C5H5FIN (P21/m)

This crystal was modelled from C5H5ClIN (P21/m) by replacing Cl by F.

We optimised the atoms and lattice with plane-wave HSE06+D3 in VASP, keeping the symmetry. For comparison we relaxed it with r2SCAN+D3(BJ) (our DFT code) and r2SCAN+D3(BJ)-ATM+SOC (our DFT code).

Computing times, on virtual CPUs of a shared AMD EPYC server
Method | k-points | One run
HSE06+D3 (VASP) | 3×3×3 | not given
r2SCAN+D3(BJ) (our DFT code) | 3×4×3 | 73 s on 1 CPU
r2SCAN+D3(BJ)-ATM+SOC (our DFT code) | 3×4×3 | 75 s on 2 CPUs
HISS+SOC (our DFT code) | 2×2×2 | 4.1 min on 6 CPUs
One run is the wall time to compute the 26-atom cell from scratch, at fixed geometry with those k-points, plus any analysis of its bands, orbitals and charges, which differs between methods. Semilocal runs correct the energies, forces and stresses of HSE06+D3 (VASP) for a coarse k-mesh, and a single run's time leaves them out.

The formation energy's elemental references include diamond-cubic C and the I2 molecule. HSE06+D3 (VASP): In tests on layered crystals, this functional mostly had a layer's own lattice within 1%, but put the layers 2 to 3% too far apart. The HSE06+D3 k-mesh is coarse, which can put its gap about 0.05 eV off.

Monoclinic, P21/m (No. 11), with a = 6.805 Å, b = 6.316 Å, c = 8.748 Å, β = 105.1°
H 2e (0.276, 1/4, 0.530), 2e (0.569, 3/4, 0.173), 2e (0.222, 1/4, 0.995), 2e (0.314, 3/4, 0.374), 2e (0.104, 3/4, 0.567)
C 2e (0.182, 1/4, 0.612), 2e (0.269, 1/4, 0.773), 2e (0.051, 3/4, 0.177), 2e (0.150, 3/4, 0.335), 2e (0.029, 3/4, 0.441)
N 2e (0.151, 1/4, 0.873)
F 2e (0.148, 3/4, 0.064)
I 2e (0.439, 1/4, 0.249)

Property | Method and value
Band gap (eV) | HSE06+D3 gives 3.05, r2SCAN+D3(BJ) gives 2.33
Formation energy (eV/atom) | r2SCAN+D3(BJ) gives −0.291
Volume per atom (Å³) | HSE06+D3 gives 13.96, r2SCAN+D3(BJ) gives 13.57, r2SCAN+D3(BJ)-ATM+SOC gives 13.68
Harmonic-mean electron mass (m_e) | r2SCAN+D3(BJ) gives 2.274

In HSE06+D3 the gap is nearly direct.

At 0 K, rVV10 in our DFT code finds almost no stiffness against one strain.